Relaxed structures: Sn5Ge11

Hydrostatic pressure was applied to Sn5Ge11. The atoms and the lattice relaxed at each pressure.

Sn5Ge11 (P3m1), relaxed in r2SCAN (VASP):
{"group": "P3m1", "cell": {"a": 4.213, "c": 27.646}, "sites": [["Ge", "1a", 0, 0, 0.0473], ["Ge", "1a", 0, 0, 0.2056], ["Ge", "1a", 0, 0, 0.294], ["Ge", "1a", 0, 0, 0.4651], ["Ge", "1a", 0, 0, 0.5538], ["Ge", "1a", 0, 0, 0.6987], ["Ge", "1a", 0, 0, 0.7874], ["Ge", "1b", "1/3", "2/3", 0.0747], ["Ge", "1b", "1/3", "2/3", 0.5811], ["Ge", "1b", "1/3", "2/3", 0.6714], ["Ge", "1c", "2/3", "1/3", 0.9174], ["Sn", "1a", 0, 0, 0.9514], ["Sn", "1b", "1/3", "2/3", 0.1714], ["Sn", "1c", "2/3", "1/3", 0.3282], ["Sn", "1c", "2/3", "1/3", 0.431], ["Sn", "1c", "2/3", "1/3", 0.8214]]}

Sn5Ge11 (P3m1), relaxed in revPBE+D3(BJ) (CP2K):
{"group": "P3m1", "cell": {"a": 4.202, "c": 27.584}, "sites": [["Ge", "1a", 0, 0, 0.0475], ["Ge", "1a", 0, 0, 0.2055], ["Ge", "1a", 0, 0, 0.2939], ["Ge", "1a", 0, 0, 0.4648], ["Ge", "1a", 0, 0, 0.5537], ["Ge", "1a", 0, 0, 0.6987], ["Ge", "1a", 0, 0, 0.7875], ["Ge", "1b", "1/3", "2/3", 0.0747], ["Ge", "1b", "1/3", "2/3", 0.5809], ["Ge", "1b", "1/3", "2/3", 0.6714], ["Ge", "1c", "2/3", "1/3", 0.9176], ["Sn", "1a", 0, 0, 0.9518], ["Sn", "1b", "1/3", "2/3", 0.1713], ["Sn", "1c", "2/3", "1/3", 0.3283], ["Sn", "1c", "2/3", "1/3", 0.4307], ["Sn", "1c", "2/3", "1/3", 0.8217]]}

Sn5Ge11 (P3m1), at 1 GPa, relaxed in r2SCAN (VASP):
{"group": "P3m1", "cell": {"a": 4.189, "c": 27.5}, "sites": [["Ge", "1a", 0, 0, 0.0473], ["Ge", "1a", 0, 0, 0.2056], ["Ge", "1a", 0, 0, 0.294], ["Ge", "1a", 0, 0, 0.4651], ["Ge", "1a", 0, 0, 0.5539], ["Ge", "1a", 0, 0, 0.6987], ["Ge", "1a", 0, 0, 0.7874], ["Ge", "1b", "1/3", "2/3", 0.0747], ["Ge", "1b", "1/3", "2/3", 0.5812], ["Ge", "1b", "1/3", "2/3", 0.6714], ["Ge", "1c", "2/3", "1/3", 0.9173], ["Sn", "1a", 0, 0, 0.9515], ["Sn", "1b", "1/3", "2/3", 0.1713], ["Sn", "1c", "2/3", "1/3", 0.3283], ["Sn", "1c", "2/3", "1/3", 0.431], ["Sn", "1c", "2/3", "1/3", 0.8214]]}

Sn5Ge11 (P3m1), at 1 GPa, relaxed in PBEsol (GPAW):
{"group": "P3m1", "cell": {"a": 4.182, "c": 27.435}, "sites": [["Ge", "1a", 0, 0, 0.0476], ["Ge", "1a", 0, 0, 0.2053], ["Ge", "1a", 0, 0, 0.294], ["Ge", "1a", 0, 0, 0.4649], ["Ge", "1a", 0, 0, 0.554], ["Ge", "1a", 0, 0, 0.6985], ["Ge", "1a", 0, 0, 0.7875], ["Ge", "1b", "1/3", "2/3", 0.0745], ["Ge", "1b", "1/3", "2/3", 0.5809], ["Ge", "1b", "1/3", "2/3", 0.6715], ["Ge", "1c", "2/3", "1/3", 0.9176], ["Sn", "1a", 0, 0, 0.9518], ["Sn", "1b", "1/3", "2/3", 0.171], ["Sn", "1c", "2/3", "1/3", 0.3284], ["Sn", "1c", "2/3", "1/3", 0.4308], ["Sn", "1c", "2/3", "1/3", 0.8218]]}

Sn5Ge11 (P3m1), at 1 GPa, relaxed in revPBE+D3(BJ) (CP2K):
{"group": "P3m1", "cell": {"a": 4.176, "c": 27.428}, "sites": [["Ge", "1a", 0, 0, 0.0476], ["Ge", "1a", 0, 0, 0.2055], ["Ge", "1a", 0, 0, 0.2939], ["Ge", "1a", 0, 0, 0.465], ["Ge", "1a", 0, 0, 0.5539], ["Ge", "1a", 0, 0, 0.6986], ["Ge", "1a", 0, 0, 0.7874], ["Ge", "1b", "1/3", "2/3", 0.0746], ["Ge", "1b", "1/3", "2/3", 0.5809], ["Ge", "1b", "1/3", "2/3", 0.6714], ["Ge", "1c", "2/3", "1/3", 0.9175], ["Sn", "1a", 0, 0, 0.9518], ["Sn", "1b", "1/3", "2/3", 0.1711], ["Sn", "1c", "2/3", "1/3", 0.3284], ["Sn", "1c", "2/3", "1/3", 0.4307], ["Sn", "1c", "2/3", "1/3", 0.8217]]}

Sn5Ge11 (P3m1), at 2 GPa, relaxed in r2SCAN (VASP):
{"group": "P3m1", "cell": {"a": 4.168, "c": 27.366}, "sites": [["Ge", "1a", 0, 0, 0.0474], ["Ge", "1a", 0, 0, 0.2055], ["Ge", "1a", 0, 0, 0.2939], ["Ge", "1a", 0, 0, 0.4652], ["Ge", "1a", 0, 0, 0.554], ["Ge", "1a", 0, 0, 0.6986], ["Ge", "1a", 0, 0, 0.7873], ["Ge", "1b", "1/3", "2/3", 0.0746], ["Ge", "1b", "1/3", "2/3", 0.5812], ["Ge", "1b", "1/3", "2/3", 0.6714], ["Ge", "1c", "2/3", "1/3", 0.9173], ["Sn", "1a", 0, 0, 0.9515], ["Sn", "1b", "1/3", "2/3", 0.1711], ["Sn", "1c", "2/3", "1/3", 0.3284], ["Sn", "1c", "2/3", "1/3", 0.431], ["Sn", "1c", "2/3", "1/3", 0.8215]]}

Sn5Ge11 (P3m1), at 2 GPa, relaxed in PBEsol (GPAW):
{"group": "P3m1", "cell": {"a": 4.16, "c": 27.3}, "sites": [["Ge", "1a", 0, 0, 0.0476], ["Ge", "1a", 0, 0, 0.2053], ["Ge", "1a", 0, 0, 0.294], ["Ge", "1a", 0, 0, 0.4649], ["Ge", "1a", 0, 0, 0.5541], ["Ge", "1a", 0, 0, 0.6984], ["Ge", "1a", 0, 0, 0.7875], ["Ge", "1b", "1/3", "2/3", 0.0744], ["Ge", "1b", "1/3", "2/3", 0.5809], ["Ge", "1b", "1/3", "2/3", 0.6715], ["Ge", "1c", "2/3", "1/3", 0.9175], ["Sn", "1a", 0, 0, 0.9519], ["Sn", "1b", "1/3", "2/3", 0.1709], ["Sn", "1c", "2/3", "1/3", 0.3285], ["Sn", "1c", "2/3", "1/3", 0.4307], ["Sn", "1c", "2/3", "1/3", 0.8218]]}

Sn5Ge11 (P3m1), at 2 GPa, relaxed in revPBE+D3(BJ) (CP2K):
{"group": "P3m1", "cell": {"a": 4.152, "c": 27.287}, "sites": [["Ge", "1a", 0, 0, 0.0476], ["Ge", "1a", 0, 0, 0.2054], ["Ge", "1a", 0, 0, 0.2939], ["Ge", "1a", 0, 0, 0.4651], ["Ge", "1a", 0, 0, 0.554], ["Ge", "1a", 0, 0, 0.6984], ["Ge", "1a", 0, 0, 0.7873], ["Ge", "1b", "1/3", "2/3", 0.0745], ["Ge", "1b", "1/3", "2/3", 0.581], ["Ge", "1b", "1/3", "2/3", 0.6714], ["Ge", "1c", "2/3", "1/3", 0.9175], ["Sn", "1a", 0, 0, 0.9519], ["Sn", "1b", "1/3", "2/3", 0.171], ["Sn", "1c", "2/3", "1/3", 0.3285], ["Sn", "1c", "2/3", "1/3", 0.4307], ["Sn", "1c", "2/3", "1/3", 0.8217]]}

Sn5Ge11 (P3m1), at 3 GPa, relaxed in r2SCAN (VASP):
{"group": "P3m1", "cell": {"a": 4.147, "c": 27.241}, "sites": [["Ge", "1a", 0, 0, 0.0475], ["Ge", "1a", 0, 0, 0.2054], ["Ge", "1a", 0, 0, 0.2938], ["Ge", "1a", 0, 0, 0.4653], ["Ge", "1a", 0, 0, 0.5541], ["Ge", "1a", 0, 0, 0.6986], ["Ge", "1a", 0, 0, 0.7873], ["Ge", "1b", "1/3", "2/3", 0.0745], ["Ge", "1b", "1/3", "2/3", 0.5812], ["Ge", "1b", "1/3", "2/3", 0.6715], ["Ge", "1c", "2/3", "1/3", 0.9174], ["Sn", "1a", 0, 0, 0.9517], ["Sn", "1b", "1/3", "2/3", 0.171], ["Sn", "1c", "2/3", "1/3", 0.3284], ["Sn", "1c", "2/3", "1/3", 0.4309], ["Sn", "1c", "2/3", "1/3", 0.8216]]}

Sn5Ge11 (P3m1), at 3 GPa, relaxed in PBEsol (GPAW):
{"group": "P3m1", "cell": {"a": 4.14, "c": 27.174}, "sites": [["Ge", "1a", 0, 0, 0.0477], ["Ge", "1a", 0, 0, 0.2053], ["Ge", "1a", 0, 0, 0.294], ["Ge", "1a", 0, 0, 0.465], ["Ge", "1a", 0, 0, 0.5542], ["Ge", "1a", 0, 0, 0.6983], ["Ge", "1a", 0, 0, 0.7874], ["Ge", "1b", "1/3", "2/3", 0.0743], ["Ge", "1b", "1/3", "2/3", 0.5809], ["Ge", "1b", "1/3", "2/3", 0.6715], ["Ge", "1c", "2/3", "1/3", 0.9175], ["Sn", "1a", 0, 0, 0.9519], ["Sn", "1b", "1/3", "2/3", 0.1708], ["Sn", "1c", "2/3", "1/3", 0.3286], ["Sn", "1c", "2/3", "1/3", 0.4307], ["Sn", "1c", "2/3", "1/3", 0.8218]]}

Sn5Ge11 (P3m1), at 3 GPa, relaxed in revPBE+D3(BJ) (CP2K):
{"group": "P3m1", "cell": {"a": 4.131, "c": 27.154}, "sites": [["Ge", "1a", 0, 0, 0.0476], ["Ge", "1a", 0, 0, 0.2054], ["Ge", "1a", 0, 0, 0.2939], ["Ge", "1a", 0, 0, 0.4652], ["Ge", "1a", 0, 0, 0.5541], ["Ge", "1a", 0, 0, 0.6984], ["Ge", "1a", 0, 0, 0.7873], ["Ge", "1b", "1/3", "2/3", 0.0744], ["Ge", "1b", "1/3", "2/3", 0.581], ["Ge", "1b", "1/3", "2/3", 0.6715], ["Ge", "1c", "2/3", "1/3", 0.9175], ["Sn", "1a", 0, 0, 0.9519], ["Sn", "1b", "1/3", "2/3", 0.1709], ["Sn", "1c", "2/3", "1/3", 0.3286], ["Sn", "1c", "2/3", "1/3", 0.4307], ["Sn", "1c", "2/3", "1/3", 0.8217]]}
